Relaxed structures: CuGa5O8

One point defect at a time was put into CuGa5O8: O vacancy (next to 1 Cu and 3 Ga); Ga vacancy (6-fold site); H interstitial. The perfect cell has 28 atoms. Its lattice was held, and the atoms relaxed.

CuGa5O8 (F-43m), spin-polarized, relaxed in PBEsol:
{"group": "F-43m", "cell": {"a": 8.34}, "sites": [["Cu", "4a", 0, 0, 0], ["Ga", "4c", 0.25, 0.25, 0.25], ["Ga", "16e", 0.1283, 0.1283, 0.6283], ["O", "16e", 0.1165, 0.1165, 0.3835], ["O", "16e", 0.1372, 0.1372, 0.8628]]}

A neutral O vacancy (next to 1 Cu and 3 Ga) in CuGa5O8 (F-43m), 28-atom cell, spin-polarized, relaxed in r2SCAN:
27
Lattice="4.1642 -4.1642 0 4.1642 4.1642 0 0 0 8.3284" pbc="T T T"
Cu 4.131 -4.131 0.038
O 3.237 -1.035 0.966
O 5.2 0.927 0.966
Ga 5.293 -1.128 1.071
O 1.225 1.092 1.208
O 3.072 2.939 1.208
Ga 3.186 0.978 1.295
Ga 2.118 -2.118 2.085
O 5.31 -1.146 3.041
O 3.224 -3.224 3.201
O 0.995 -0.995 3.199
Ga 1.131 1.059 3.152
Ga 3.105 3.033 3.152
Cu 3.724 0.44 3.766
O 5.126 -3.185 5.169
Ga 3.057 -3.057 5.191
Ga 1.065 -1.065 5.246
O 3.022 -1.082 5.245
O 7.35 -0.962 5.169
O 5.246 1.142 5.245
Ga 2.103 2.061 6.282
O 3.003 -3.003 7.132
O 1.151 -1.151 7.181
Ga 3.099 -1.047 7.229
Ga 5.212 1.065 7.229
O 5.158 -0.994 7.37
O 3.213 0.952 7.375

A neutral O vacancy (next to 1 Cu and 3 Ga) in CuGa5O8 (F-43m), 28-atom cell, spin-polarized, relaxed in PBEsol:
27
Lattice="4.1702 -4.1702 0 4.1702 4.1702 0 0 0 8.3403" pbc="T T T"
Cu 4.143 -4.143 0.043
O 3.241 -1.036 0.967
O 5.206 0.929 0.967
Ga 5.297 -1.127 1.074
O 1.216 1.089 1.199
O 3.081 2.954 1.199
Ga 3.189 0.981 1.283
Ga 2.122 -2.122 2.092
O 5.31 -1.139 3.047
O 3.233 -3.233 3.207
O 0.994 -0.994 3.202
Ga 1.137 1.06 3.156
Ga 3.11 3.033 3.156
Cu 3.735 0.435 3.778
O 5.132 -3.19 5.177
Ga 3.061 -3.061 5.197
O 3.029 -1.076 5.248
O 7.36 -0.962 5.177
O 5.246 1.141 5.248
Ga 1.066 -1.066 5.254
Ga 2.109 2.061 6.291
O 3.017 -3.017 7.152
O 1.147 -1.147 7.2
Ga 3.105 -1.051 7.24
Ga 5.222 1.065 7.24
O 5.164 -0.994 7.38
O 3.217 0.953 7.398

A neutral Ga vacancy (6-fold site) in CuGa5O8 (F-43m), 28-atom cell, spin-polarized, relaxed in r2SCAN:
27
Lattice="4.1642 -4.1642 0 4.1642 4.1642 0 0 0 8.3284" pbc="T T T"
O 3.214 -0.959 0.984
O 5.123 0.95 0.984
Ga 3.103 1.061 1.049
O 5.302 -3.015 1.115
Ga 5.217 -1.053 1.054
O 7.179 -1.137 1.115
Ga 2.076 -2.076 2.065
O 5.317 -1.153 3.009
O 0.946 -0.946 2.977
O 3.064 1.1 3.016
O 3.186 -3.186 3.16
Ga 1.096 0.969 3.193
Ga 3.195 3.068 3.193
Cu 4.22 -0.056 4.226
O 5.101 -3.06 5.11
O 7.224 -0.937 5.11
Ga 3.139 -3.139 5.227
O 3.175 -1.151 5.318
O 5.315 0.99 5.318
Ga 6.184 -2.02 6.186
O 3.006 -3.006 7.24
Ga 3.046 -1.013 7.213
Ga 5.177 1.119 7.213
O 3.154 1.01 7.338
O 5.114 -0.95 7.389
O 1.164 -1.164 7.45
Cu 4.163 -4.163 8.277

A neutral Ga vacancy (6-fold site) in CuGa5O8 (F-43m), 28-atom cell, spin-polarized, relaxed in PBEsol:
27
Lattice="4.1702 -4.1702 0 4.1702 4.1702 0 0 0 8.3403" pbc="T T T"
O 3.216 -0.961 0.978
O 5.131 0.954 0.978
Ga 3.11 1.061 1.049
O 5.311 -3.025 1.121
Ga 5.227 -1.057 1.057
O 7.195 -1.141 1.121
Ga 2.076 -2.076 2.07
O 5.327 -1.157 3.01
O 0.946 -0.946 2.99
O 3.08 1.09 3.033
O 3.191 -3.191 3.162
Ga 1.095 0.977 3.197
Ga 3.194 3.075 3.197
Cu 4.208 -0.037 4.222
O 5.113 -3.081 5.119
O 7.251 -0.943 5.119
Ga 3.144 -3.144 5.232
O 3.187 -1.163 5.328
O 5.333 0.983 5.328
Ga 6.183 -2.013 6.187
Ga 3.047 -1.005 7.216
Ga 5.175 1.123 7.216
O 3.023 -3.023 7.256
O 3.154 1.016 7.346
O 1.154 -1.154 7.444
O 5.118 -0.948 7.402
Cu 4.165 -4.165 8.318

A neutral H interstitial in CuGa5O8 (F-43m), 28-atom cell, spin-polarized, relaxed in r2SCAN:
29
Lattice="4.1642 -4.1642 0 4.1642 4.1642 0 0 0 8.3284" pbc="T T T"
O 5.129 0.964 0.939
Ga 5.247 -1.069 1.037
O 3.213 -0.951 0.977
Ga 3.095 1.082 1.037
O 1.158 1.158 1.14
O 3.024 3.024 1.129
Ga 2.087 -2.077 2.062
O 5.332 -1.16 2.996
O 3.004 1.168 2.996
Ga 1.062 1.062 3.083
Ga 3.115 3.115 3.063
O 3.213 -3.19 3.217
O 0.974 -0.951 3.217
Cu 4.596 0.432 3.736
H 3.587 -0.577 4.73
O 0.97 0.97 5.135
O 3.178 3.178 5.133
Ga 7.284 1.006 5.242
Ga 5.171 3.12 5.242
O 3.02 -1.145 5.31
O 5.353 1.189 5.322
Ga 2.072 2.072 6.273
O 3.028 -2.984 7.155
O 1.18 -1.137 7.155
Ga 3.102 -1.062 7.334
O 5.123 -0.954 7.34
O 3.21 0.959 7.34
Ga 5.24 1.076 7.273
Cu 0.011 0.011 8.313

A neutral H interstitial in CuGa5O8 (F-43m), 28-atom cell, spin-polarized, relaxed in PBEsol:
29
Lattice="4.1702 -4.1702 0 4.1702 4.1702 0 0 0 8.3403" pbc="T T T"
O 5.135 0.965 0.942
Ga 5.255 -1.071 1.037
O 3.216 -0.955 0.983
Ga 3.1 1.084 1.038
O 1.154 1.154 1.138
O 3.036 3.036 1.121
Ga 2.086 -2.084 2.066
O 5.34 -1.153 3.002
O 3.017 1.17 3.002
Ga 1.066 1.066 3.089
Ga 3.124 3.124 3.064
O 3.219 -3.192 3.219
O 0.979 -0.951 3.219
Cu 4.606 0.436 3.736
H 3.601 -0.569 4.737
O 0.972 0.972 5.139
O 3.182 3.182 5.137
O 3.022 -1.148 5.322
Ga 7.294 1.008 5.25
O 5.355 1.185 5.321
Ga 5.178 3.124 5.251
Ga 2.075 2.075 6.285
O 3.034 -3 7.174
O 1.17 -1.136 7.174
Ga 3.102 -1.069 7.348
Ga 5.244 1.074 7.282
O 5.127 -0.956 7.353
O 3.214 0.957 7.353
Cu 0.014 0.014 8.324
